LaScPd2InGa (P21/m)

This crystal was built from LaScPd2Ga2 (P-3m1) by making a 1 + 1 superlattice of Ga and In (11-20) planes, then rearranging the In and Ga atoms into a pattern of space group P21/m.

The geometry is from r2SCAN (VASP, 450 eV cutoff) under symmetry constraints. Values from PBEsol (VASP) follow a separate relaxation.

Computing times, on virtual CPUs of a shared Intel Xeon server
Method | k-points | One run
r2SCAN (VASP) | 7×5×4 | not given
r2SCAN (GPAW) | 7×5×4 | 53 min on 8 CPUs
PBEsol (VASP) | 7×5×4 | not given
PBEsol+DMFT (w2dynamics) | 8×6×4 | not given
One run is the wall time to compute the 12-atom cell from scratch, at fixed geometry with those k-points, plus any analysis of its bands, orbitals and charges, which differs between methods. DMFT's k-points and times are for primitive cells, which can have fewer atoms, and one run covers its bands and all the iterations of its loop.

The density of states is a broadened average over interpolated bands, and can be 20% or more from the value at the Fermi level itself.

The crystal is monoclinic (P21/m). Its primitive cell in POSCAR format:
LaScPd2InGa
1.0
0 -0.0013 4.5085
7.0676 -0.1799 -0.0001
-0.2621 8.0411 0.0024
Sc In Ga Pd La
2 2 2 4 2
Direct
0 0.4816 0.0349
0.5 0.5184 0.4651
0 0.3276 0.6747
0.5 0.6724 0.8253
0.5 0.2718 0.1738
0 0.7282 0.3262
0 0.7208 0.6392
0.5 0.6999 0.1678
0 0.3001 0.3322
0.5 0.2792 0.8608
0 0.9878 0.9984
0.5 0.0122 0.5016

Property | Method and value
Formation energy (eV/atom) | r2SCAN gives −0.857, PBEsol gives −0.791
Volume per atom (Å³) | r2SCAN gives 21.33, PBEsol gives 20.53
Density of states within 0.4 eV of E_F (states/eV per atom) | r2SCAN gives 0.58, PBEsol gives 0.66

It has no band gap in r2SCAN. r2SCAN-L in the program VASP has no result, as it failed a test of convergence. The machine-learned potential SevenNet-0 has no result, as it relaxes the crystal to another structure. Dynamical mean-field theory (PBEsol+DMFT in w2dynamics; U = 5.1 eV and J = 0.7 eV on Pd d; no 4f states) describes the paramagnet at 600 K. Such results depend on U and J. The paramagnet is a Fermi liquid. It has a mass enhancement of 1.0 and no large unscreened d moment.